Relaxed structures: NbTe2

In NbTe2, every Nb atom was replaced by Cr or Ta. Each began in the structure of NbTe2, and the atoms and the lattice relaxed within its symmetry.

NbTe2 (P-3m1), relaxed in r2SCAN+rVV10 (VASP):
{"group": "P-3m1", "cell": {"a": 3.697, "c": 6.896}, "sites": [["Nb", "1a", 0, 0, 0], ["Te", "2d", "1/3", "2/3", 0.2631]]}

NbTe2 (P-3m1), relaxed in vdW-DF3-opt2 (Quantum ESPRESSO):
{"group": "P-3m1", "cell": {"a": 3.677, "c": 6.817}, "sites": [["Nb", "1a", 0, 0, 0], ["Te", "2d", "1/3", "2/3", 0.2683]]}

NbTe2 (P-3m1), relaxed in LDA (GPAW):
{"group": "P-3m1", "cell": {"a": 3.603, "c": 6.534}, "sites": [["Nb", "1a", 0, 0, 0], ["Te", "2d", "1/3", "2/3", 0.2771]]}

CrTe2 (P-3m1), spin-polarized, relaxed in r2SCAN+rVV10 (VASP):
{"group": "P-3m1", "cell": {"a": 3.834, "c": 6.148}, "sites": [["Cr", "1a", 0, 0, 0], ["Te", "2d", "1/3", "2/3", 0.2514]]}

CrTe2 (P-3m1), spin-polarized, relaxed in LDA (GPAW):
{"group": "P-3m1", "cell": {"a": 3.7, "c": 5.871}, "sites": [["Cr", "1a", 0, 0, 0], ["Te", "2d", "1/3", "2/3", 0.2589]]}

TaTe2 (P-3m1), relaxed in vdW-DF3-opt2 (Quantum ESPRESSO):
{"group": "P-3m1", "cell": {"a": 3.689, "c": 6.863}, "sites": [["Ta", "1a", 0, 0, 0], ["Te", "2d", "1/3", "2/3", 0.2643]]}

TaTe2 (P-3m1), relaxed in LDA (GPAW):
{"group": "P-3m1", "cell": {"a": 3.608, "c": 6.639}, "sites": [["Ta", "1a", 0, 0, 0], ["Te", "2d", "1/3", "2/3", 0.2718]]}

CrTe2 (P-3m1), held on the lattice of NbTe2, spin-polarized, relaxed in r2SCAN+rVV10 (VASP):
{"group": "P-3m1", "cell": {"a": 3.697, "c": 6.897}, "sites": [["Cr", "1a", 0, 0, 0], ["Te", "2d", "1/3", "2/3", 0.2402]]}

CrTe2 (P-3m1), held on the lattice of NbTe2, spin-polarized, relaxed in rev-vdW-DF2 (VASP):
{"group": "P-3m1", "cell": {"a": 3.672, "c": 6.798}, "sites": [["Cr", "1a", 0, 0, 0], ["Te", "2d", "1/3", "2/3", 0.2432]]}

CrTe2 (P-3m1), held on the lattice of NbTe2, spin-polarized, relaxed in LDA (GPAW):
{"group": "P-3m1", "cell": {"a": 3.603, "c": 6.533}, "sites": [["Cr", "1a", 0, 0, 0], ["Te", "2d", "1/3", "2/3", 0.2458]]}
